Computed properties of TiLi2Al (Fm-3m)

TiLi2Al was derived from TiNi2Al (Fm-3m) by replacing Ni by Li.

Method
VASP relaxed the cell in PBEsol, with PBE PAW potentials (Li_sv, Al, Ti_sv), a 520 eV cutoff, Gaussian smearing of 0.1 eV. A copy was also relaxed with the machine-learned potential MACE-MPA-0 and PBE (our DFT code).

Computing times, on virtual CPUs of a shared Intel Xeon (Granite Rapids) server
Method | k-points | One run
PBEsol (VASP) | 11×11×11 | not given
PBE (our DFT code) | 11×11×11 | 13 s on 1 CPU
r2SCAN (our DFT code) | 11×11×11 | 8 s on 1 CPU
MACE-MPA-0 | n/a | under 1 s on 1 CPU
One run is the wall time to compute the 4-atom cell from scratch, at fixed geometry with those k-points, plus any analysis of its bands, orbitals and charges, which differs between methods.

The density of states is a broadened average over interpolated bands, and can be 20% or more from the value at the Fermi level itself. The Fermi velocity is from interpolated bands, which at times puts it 10 to 20% too low.

Properties
Formation energy (eV/atom): PBEsol gives 0.089, MACE-MPA-0 gives 0.094, PBE gives 0.063
Volume per atom (Å³): PBEsol gives 14.47, MACE-MPA-0 gives 14.63, PBE gives 14.87
Bulk modulus (GPa): PBEsol gives 62, MACE-MPA-0 gives 53, PBE gives 59
Density of states at E_F (states/eV per atom): PBEsol gives 0.58, PBE gives 0.60
Shear modulus (GPa): PBEsol gives 50, MACE-MPA-0 gives 52, PBE gives 46
Debye temperature from elasticity (K): PBEsol gives 594, MACE-MPA-0 gives 607, PBE gives 574
Highest phonon at Γ (cm⁻¹): PBEsol gives 473, MACE-MPA-0 gives 435, PBE gives 461
Mean Fermi velocity (10⁵ m/s): PBEsol gives 3.3, PBE gives 3.3

It has no band gap in PBEsol, and the states at the Fermi level are mainly Ti d.

Stability
At 0 K, PBEsol finds no imaginary vibration at the zone centre. In PBEsol it is unstable against its elements.

Structure
The crystal is cubic, Fm-3m (No. 225), with a = 6.141 Å. Its sites are Al 4a (0, 0, 0); Ti 4b (0, 0, 1/2); Li 8c (1/4, 1/4, 1/4).